Relaxed structures: Sr4Pt2Au

Films of Sr4Pt2Au were cut with (0001) or (10-11) faces. Each has the bulk's composition, and bare surfaces. Indices refer to the conventional cell of the ordered crystal (R-3m). The in-plane lattice was held at the bulk's, and all atoms relaxed.

The (0001) surface of Sr4Pt2Au (R-3m), 8.5 Å film, relaxed in r2SCAN (VASP):
7
Lattice="5.2388 0 0 -2.6194 4.5369 0 0 0 19.3818" pbc="T T F"
Sr 2.619 1.512 6.398
Pt 0 0 7.609
Sr 0 3.025 8.636
Au 2.619 1.512 9.691
Sr 0 0 10.746
Pt 0 3.025 11.773
Sr 2.619 1.512 12.984

The (0001) surface of Sr4Pt2Au (R-3m), 8.5 Å film, relaxed in PBEsol (VASP):
7
Lattice="5.1757 0 0 -2.5878 4.4822 0 0 0 19.3818" pbc="T T F"
Sr 2.588 1.494 6.45
Pt 0 0 7.652
Sr 0 2.988 8.645
Au 2.588 1.494 9.691
Sr 0 0 10.736
Pt 0 2.988 11.73
Sr 2.588 1.494 12.932

The (10-11) surface of Sr4Pt2Au (R-3m), 8.8 Å film, relaxed in r2SCAN (VASP):
14
Lattice="9.1086 0.0074 0 -1.5106 5.0163 0 0 0 20.7337" pbc="T T F"
Sr 5.855 1.763 6.539
Sr 0.9 0.271 6.768
Pt 5.863 4.501 8.13
Au 8.244 2.483 8.309
Sr 2.85 3.594 8.277
Pt 2.965 0.893 9.043
Sr 5.793 1.745 10.276
Sr 0.288 0.087 10.458
Pt 3.116 0.938 11.69
Au 5.434 4.372 12.424
Sr 1.72 3.253 12.456
Pt 7.816 2.354 12.603
Sr 5.181 1.56 13.966
Sr 0.226 0.068 14.195

The (10-11) surface of Sr4Pt2Au (R-3m), 8.8 Å film, relaxed in PBEsol (VASP):
14
Lattice="8.9742 -0.0001 0 -1.4924 4.9558 0 0 0 20.7337" pbc="T T F"
Sr 5.732 1.726 6.598
Sr 0.895 0.27 6.802
Pt 5.798 4.449 8.149
Au 8.106 2.441 8.32
Sr 2.816 3.551 8.317
Pt 2.911 0.877 9.049
Sr 5.709 1.719 10.28
Sr 0.281 0.084 10.454
Pt 3.078 0.927 11.684
Sr 1.681 3.209 12.417
Au 5.365 4.318 12.413
Pt 7.673 2.311 12.584
Sr 5.094 1.534 13.932
Sr 0.258 0.078 14.136
